Crystal record: Ga5P2AsSb2 (Imm2)

The starting structure is that of GaP (F-43m), with 1/5 of the P replaced by As and 2/5 of the P replaced by Sb in one ordered arrangement.

How was it computed?
The geometry is from HSE06 (our DFT code, 420 eV cutoff) under symmetry constraints. Values from r2SCAN (our DFT code) and the machine-learned potential MACE-MPA-0 follow a separate relaxation.

Computing times, on virtual CPUs of a shared AMD EPYC server
Method | k-points | One run
HSE06 (our DFT code) | 6×6×6 | 96 s on 8 CPUs
r2SCAN (our DFT code) | 6×6×6 | 2.3 min on 1 CPU
r2SCAN+rVV10 (our DFT code) | 6×6×6 | 62 s on 1 CPU
HISS (our DFT code) | 4×4×4 | 2.2 min on 2 CPUs
MACE-MPA-0 | n/a | under 1 s on 1 CPU
One run is the wall time to compute the 10-atom cell from scratch, at fixed geometry with those k-points, plus any analysis of its bands, orbitals and charges, which differs between methods. Semilocal runs correct the energies, forces and stresses of HISS (our DFT code) for a coarse k-mesh, and a single run's time leaves them out.

Spin-orbit coupling is left out of the properties listed below, though the crystal holds Sb. The formation energy's elemental references include orthorhombic P.

Where are the atoms?
The crystal is orthorhombic (Imm2). Its primitive cell in POSCAR format:
Ga5P2AsSb2
1.0
-4.0849 0 0
0 4.0854 0
2.0424 -2.0427 -14.448
P Ga As Sb
2 5 1 2
Direct
0.6523 0.1523 0.3046
0.4507 0.9507 0.9013
0.9959 0.9959 0.9918
0.4055 0.4055 0.8109
0.7942 0.7942 0.5883
0.1974 0.1974 0.3947
0.6071 0.6071 0.2143
0.2458 0.7458 0.4915
0.8498 0.3498 0.6995
0.0515 0.5515 0.103

What does the calculation predict?
Band gap (eV): HSE06 gives 0.92, r2SCAN gives 0.59
Formation energy (eV/atom): HSE06 gives −0.336, r2SCAN gives −0.330, MACE-MPA-0 gives −0.265
Volume per atom (Å³): HSE06 gives 24.11, r2SCAN gives 23.98, MACE-MPA-0 gives 24.72
Bulk modulus (GPa): MACE-MPA-0 gives 60

In HSE06 the gap is direct. SG4 typically makes a semiconductor's gap 1.2 eV too narrow. SG4 in the program VASP disagrees on the band gap, giving 0.15 eV. PBEsol in our DFT code disagrees on the band gap, giving 0.18 eV.

What is known of its stability?
At 0 K, PBEsol in our DFT code finds no imaginary vibration at the zone centre.